Relaxed structures: InGaS2

Biaxial strain was applied to a sheet of InGaS2 in its plane. Positive strain is tensile. Only the atoms relaxed in the strained cells.

A sheet of InGaS2, relaxed in PBEsol (GPAW):
4
Lattice="3.7011 0 0 -1.8506 3.2053 0 0 0 17.9306" pbc="T T F"
S 0 0 6.493
Ga 0 2.137 7.545
In 0 2.137 10.151
S 0 0 11.418

A sheet of InGaS2, relaxed in optB86b-vdW (VASP):
4
Lattice="3.7207 0 0 -1.8603 3.2222 0 0 0 17.9306" pbc="T T F"
S 0 0 6.484
Ga 0 2.148 7.528
In 0 2.148 10.156
S 0 0 11.441

A sheet of InGaS2, relaxed in RPBE (SIESTA):
4
Lattice="3.8418 0 0 -1.9209 3.3271 0 0 0 17.9306" pbc="T T F"
S 0 0 6.455
Ga 0 2.218 7.499
In 0 2.218 10.194
S 0 0 11.46

A sheet of InGaS2, -1% biaxial strain in its plane, relaxed in PBEsol (GPAW):
4
Lattice="3.6642 0 0 -1.8321 3.1732 0 0 0 17.9306" pbc="T T F"
S 0 0 6.475
Ga 0 2.115 7.545
In 0 2.115 10.15
S 0 0 11.439

A sheet of InGaS2, -1% biaxial strain in its plane, relaxed in optB86b-vdW (VASP):
4
Lattice="3.6835 0 0 -1.8417 3.19 0 0 0 17.9306" pbc="T T F"
S 0 0 6.467
Ga 0 2.127 7.527
In 0 2.127 10.154
S 0 0 11.46

A sheet of InGaS2, -1% biaxial strain in its plane, relaxed in r2SCAN (GPAW):
4
Lattice="3.6908 0 0 -1.8454 3.1963 0 0 0 17.9306" pbc="T T F"
S 0 0 6.492
Ga 0 2.131 7.536
In 0 2.131 10.152
S 0 0 11.427

A sheet of InGaS2, -1% biaxial strain in its plane, relaxed in RPBE (SIESTA):
4
Lattice="3.8034 0 0 -1.9017 3.2938 0 0 0 17.9306" pbc="T T F"
S 0 0 6.439
Ga 0 2.196 7.499
In 0 2.196 10.192
S 0 0 11.478

A sheet of InGaS2, -0.5% biaxial strain in its plane, relaxed in PBEsol (GPAW):
4
Lattice="3.6827 0 0 -1.8413 3.1893 0 0 0 17.9306" pbc="T T F"
S 0 0 6.484
Ga 0 2.126 7.545
In 0 2.126 10.15
S 0 0 11.428

A sheet of InGaS2, -0.5% biaxial strain in its plane, relaxed in optB86b-vdW (VASP):
4
Lattice="3.7021 0 0 -1.851 3.2061 0 0 0 17.9306" pbc="T T F"
S 0 0 6.475
Ga 0 2.137 7.528
In 0 2.137 10.155
S 0 0 11.45

A sheet of InGaS2, -0.5% biaxial strain in its plane, relaxed in r2SCAN (GPAW):
4
Lattice="3.7095 0 0 -1.8547 3.2125 0 0 0 17.9306" pbc="T T F"
S 0 0 6.501
Ga 0 2.142 7.536
In 0 2.142 10.153
S 0 0 11.417

A sheet of InGaS2, -0.5% biaxial strain in its plane, relaxed in RPBE (SIESTA):
4
Lattice="3.8226 0 0 -1.9113 3.3105 0 0 0 17.9306" pbc="T T F"
S 0 0 6.447
Ga 0 2.207 7.499
In 0 2.207 10.193
S 0 0 11.469

A sheet of InGaS2, +0.5% biaxial strain in its plane, relaxed in PBEsol (GPAW):
4
Lattice="3.7197 0 0 -1.8598 3.2213 0 0 0 17.9306" pbc="T T F"
S 0 0 6.502
Ga 0 2.148 7.545
In 0 2.148 10.152
S 0 0 11.408

A sheet of InGaS2, +0.5% biaxial strain in its plane, relaxed in optB86b-vdW (VASP):
4
Lattice="3.7393 0 0 -1.8696 3.2383 0 0 0 17.9306" pbc="T T F"
S 0 0 6.492
Ga 0 2.159 7.528
In 0 2.159 10.157
S 0 0 11.431

A sheet of InGaS2, +0.5% biaxial strain in its plane, relaxed in r2SCAN (GPAW):
4
Lattice="3.7467 0 0 -1.8734 3.2448 0 0 0 17.9306" pbc="T T F"
S 0 0 6.519
Ga 0 2.163 7.537
In 0 2.163 10.155
S 0 0 11.397

A sheet of InGaS2, +0.5% biaxial strain in its plane, relaxed in RPBE (SIESTA):
4
Lattice="3.861 0 0 -1.9305 3.3437 0 0 0 17.9306" pbc="T T F"
S 0 0 6.463
Ga 0 2.229 7.499
In 0 2.229 10.196
S 0 0 11.45

A sheet of InGaS2, +1% biaxial strain in its plane, relaxed in PBEsol (GPAW):
4
Lattice="3.7382 0 0 -1.8691 3.2374 0 0 0 17.9306" pbc="T T F"
S 0 0 6.511
Ga 0 2.158 7.545
In 0 2.158 10.153
S 0 0 11.398

A sheet of InGaS2, +1% biaxial strain in its plane, relaxed in optB86b-vdW (VASP):
4
Lattice="3.7579 0 0 -1.8789 3.2544 0 0 0 17.9306" pbc="T T F"
S 0 0 6.5
Ga 0 2.17 7.528
In 0 2.17 10.158
S 0 0 11.421

A sheet of InGaS2, +1% biaxial strain in its plane, relaxed in r2SCAN (GPAW):
4
Lattice="3.7654 0 0 -1.8827 3.2609 0 0 0 17.9306" pbc="T T F"
S 0 0 6.528
Ga 0 2.174 7.537
In 0 2.174 10.156
S 0 0 11.387

A sheet of InGaS2, +1% biaxial strain in its plane, relaxed in RPBE (SIESTA):
4
Lattice="3.8802 0 0 -1.9401 3.3604 0 0 0 17.9306" pbc="T T F"
S 0 0 6.472
Ga 0 2.24 7.499
In 0 2.24 10.196
S 0 0 11.44
